Crystal record: Ta3WO8 (C2/m)

This crystal was modelled from Nb3WO8 (C2/m; itself made from NbO2 by substitution) by replacing Nb by Ta.

VASP relaxed the cell in PBEsol, with PBE PAW potentials (O, Ta_pv, W_sv), a 520 eV cutoff, Gaussian smearing of 0.1 eV. A copy was also relaxed with the machine-learned potential PET-OMAD-S.

Computing times, on virtual CPUs of a shared server
Method | k-points | One run
PBEsol (VASP) | 6×6×6 | 3 min on 2 CPUs
rSCAN (VASP) | 6×6×6 | 3.3 min on 6 CPUs
PET-OMAD-S | n/a | under 1 s on 1 CPU
One run is the wall time to compute the 12-atom cell from scratch, at fixed geometry with those k-points, plus any analysis of its bands, orbitals and charges, which differs between methods.

A machine-learned potential finds that this structure, once disturbed, distorts and gains at least 7 meV per atom. The density of states is a broadened average over interpolated bands, and can be 20% or more from the value at the Fermi level itself.

{"space_group": "C2/m (No. 12)", "abc_angstrom": [9.923, 5.626, 4.952], "angles": [90, 90.17, 90], "sites": [["O", "4i", 0.643, 0, 0.2859], ["O", "8j", 0.3936, 0.2524, 0.2146], ["O", "4i", 0.1424, 0, 0.2817], ["Ta", "4f", 0.25, 0.25, 0.5], ["Ta", "2b", 0, 0.5, 0], ["W", "2a", 0, 0, 0]]}

Method | Formation energy (eV/atom) | Volume per atom (Å³) | Bulk modulus (GPa) | Density of states within 0.4 eV of E_F (states/eV per atom)
PBEsol | −2.489 | 11.52 | n/a | 0.41
PET-OMAD-S | n/a | 11.49 | 268 | n/a

It has no band gap in PBEsol, and the states at the Fermi level are mainly W d and Ta d.

At 0 K, PET-OMAD-S finds it unstable, with imaginary vibration at the zone centre (down to 189i cm⁻¹).